Relaxed structures: WMoTe4

In WMoTe4, one W atom in 4 was replaced by Fe or In. All runs used one cell of 24 atoms, in which the atoms and the lattice relaxed.

Fe substituting for W in WMoTe4 (P-6m2), 1 in 4, spin-polarized, relaxed in rev-vdW-DF2 (VASP):
{"group": "P-6m2", "cell": {"a": 7.091, "c": 13.986}, "sites": [["Fe", "1b", 0, 0, 0.5], ["Mo", "1c", "1/3", "2/3", 0], ["Mo", "3j", 0.3334, 0.1667, 0], ["Te", "2g", 0, 0, 0.1294], ["Te", "2h", "1/3", "2/3", 0.3653], ["Te", "6n", 0.3265, 0.1632, 0.3755], ["Te", "6n", 0.5002, 0.0003, 0.1296], ["W", "3k", 0.013, 0.5065, 0.5]]}

In substituting for W in WMoTe4 (P-6m2), 1 in 4, relaxed in rev-vdW-DF2 (VASP):
24
Lattice="7.1149 0.0159 -0.0102 -3.5437 6.126 0.0158 -0.0213 0.0259 14.5034" pbc="T T T"
Mo -0.008 2.061 0.016
Mo 3.552 2.06 0.011
Mo -1.773 5.111 0.025
Mo 1.751 5.109 0.02
Te 1.771 1.032 1.82
Te 5.337 1.026 1.808
Te 3.547 4.117 1.812
Te -0.01 4.089 1.854
Te 3.829 2.222 4.911
Te -1.889 4.979 5.362
Te -0.072 1.948 5.489
Te 1.749 5.122 5.614
In 2.083 1.161 7.259
W 5.011 1.315 7.265
W 3.616 3.705 7.265
W -0.163 4.069 7.277
Te 1.745 5.131 8.935
Te -0.17 2.071 9.144
Te -1.954 5.119 9.113
Te 3.811 2.24 9.615
Te 1.745 1.064 12.708
Te 5.312 1.056 12.713
Te -0.036 4.123 12.689
Te 3.522 4.148 12.72
